Monoclinic Mg4In4Ge from first principles

This crystal was modelled from Mg8Ga (I4/mmm) by replacing 50% of the Mg by In in an ordered pattern, then replacing Ga by Ge.

Method
We optimised the atoms and lattice with plane-wave r2SCAN in VASP, keeping the symmetry. For comparison we relaxed it with PBEsol (GPAW) and the machine-learned potential PET-OMAD-S.

Computing times, on virtual CPUs of a shared Intel Xeon server
Method | k-points | One run
r2SCAN (VASP) | 8×8×8 | not given
PBEsol (GPAW) | 8×8×8 | 3.7 min on 8 CPUs
PET-OMAD-S | n/a | under 1 s on 1 CPU
One run is the wall time to compute the 9-atom cell from scratch, at fixed geometry with those k-points, plus any analysis of its bands, orbitals and charges, which differs between methods.

The density of states is a broadened average over interpolated bands, and can be 20% or more from the value at the Fermi level itself.

Properties
Formation energy (eV/atom): r2SCAN gives −0.052, PBEsol gives −0.072, PET-OMAD-S gives −0.060
Volume per atom (Å³): r2SCAN gives 22.77, PBEsol gives 22.17, PET-OMAD-S gives 22.44
Bulk modulus (GPa): PET-OMAD-S gives 42
Density of states at E_F (states/eV per atom): r2SCAN gives 0.38, PBEsol gives 0.42

It has no band gap in r2SCAN.

Stability
At 0 K, PET-OMAD-S finds no imaginary vibration in a supercell of 72 atoms.

Structure
The crystal is monoclinic (Cm). Its primitive cell in extended XYZ format, in Å:
9
Lattice="-5.1941 4.8305 2.1282 5.1941 -4.8305 2.1282 4.995 4.625 -2.1282" pbc="T T T"
Mg 3.485 3.325 0
Mg 6.619 3.029 0
Mg -1.796 4.721 2.128
Mg 5.056 -1.934 2.128
In 1.807 1.587 2.128
In 3.04 6.227 0
In 1.376 4.64 2.128
In 4.914 1.499 2.128
Ge 0.473 0.031 0